Relaxed structures: FeCo3Pt

Biaxial strain was applied to FeCo3Pt in the (001) plane. Positive strain is tensile. Indices refer to the conventional cell of the ordered crystal (P21/m). The atoms and the rest of the lattice relaxed, so that the only stress is the imposed one.

FeCo3Pt (P21/m), spin-polarized, relaxed in PBEsol:
{"group": "P2_1/m", "cell": {"a": 5.675, "b": 3.597, "c": 5.714, "beta": 90.71}, "sites": [["Co", "2e", 0.2675, 0.25, 0.7535], ["Co", "2e", 0.3647, 0.75, 0.4563], ["Co", "2e", 0.4558, 0.25, 0.1492], ["Fe", "2e", 0.1717, 0.75, 0.0478], ["Pt", "2e", 0.0532, 0.25, 0.3374]]}

FeCo3Pt (P21/m), -1.5% biaxial strain in the (001) plane, spin-polarized, relaxed in PBEsol:
{"group": "P2_1/m", "cell": {"a": 5.591, "b": 3.543, "c": 5.805, "beta": 91.08}, "sites": [["Co", "2e", 0.2678, 0.25, 0.7545], ["Co", "2e", 0.3653, 0.75, 0.4572], ["Co", "2e", 0.4556, 0.25, 0.1484], ["Fe", "2e", 0.1687, 0.75, 0.0481], ["Pt", "2e", 0.0528, 0.25, 0.3382]]}

FeCo3Pt (P21/m), -0.75% biaxial strain in the (001) plane, spin-polarized, relaxed in PBEsol:
{"group": "P2_1/m", "cell": {"a": 5.633, "b": 3.57, "c": 5.759, "beta": 90.91}, "sites": [["Co", "2e", 0.2676, 0.25, 0.754], ["Co", "2e", 0.365, 0.75, 0.4567], ["Co", "2e", 0.4557, 0.25, 0.1488], ["Fe", "2e", 0.1702, 0.75, 0.048], ["Pt", "2e", 0.053, 0.25, 0.3378]]}

FeCo3Pt (P21/m), +0.75% biaxial strain in the (001) plane, spin-polarized, relaxed in PBEsol:
{"group": "P2_1/m", "cell": {"a": 5.668, "b": 3.624, "c": 5.718, "beta": 90.46}, "sites": [["Co", "2e", 0.1496, 0.75, 0.4558], ["Co", "2e", 0.2469, 0.25, 0.7326], ["Co", "2e", 0.4559, 0.25, 0.3644], ["Fe", "2e", 0.0476, 0.25, 0.1732], ["Pt", "2e", 0.3368, 0.75, 0.0534]]}

FeCo3Pt (P21/m), +1.5% biaxial strain in the (001) plane, spin-polarized, relaxed in PBEsol:
{"group": "P2_1/m", "cell": {"a": 5.621, "b": 3.651, "c": 5.761, "beta": 90.18}, "sites": [["Co", "2e", 0.15, 0.75, 0.4559], ["Co", "2e", 0.2472, 0.25, 0.7327], ["Co", "2e", 0.4556, 0.25, 0.364], ["Fe", "2e", 0.0474, 0.25, 0.1749], ["Pt", "2e", 0.3362, 0.75, 0.0535]]}

FeCo3Pt (P21/m), +1.5% biaxial strain in the (001) plane, other dimensions held, spin-polarized, relaxed in PBEsol:
{"group": "P2_1/m", "cell": {"a": 5.714, "b": 3.651, "c": 5.761, "beta": 90.72}, "sites": [["Co", "2e", 0.1497, 0.75, 0.4552], ["Co", "2e", 0.2483, 0.25, 0.7314], ["Co", "2e", 0.4563, 0.25, 0.364], ["Fe", "2e", 0.0476, 0.25, 0.1743], ["Pt", "2e", 0.3366, 0.75, 0.0531]]}
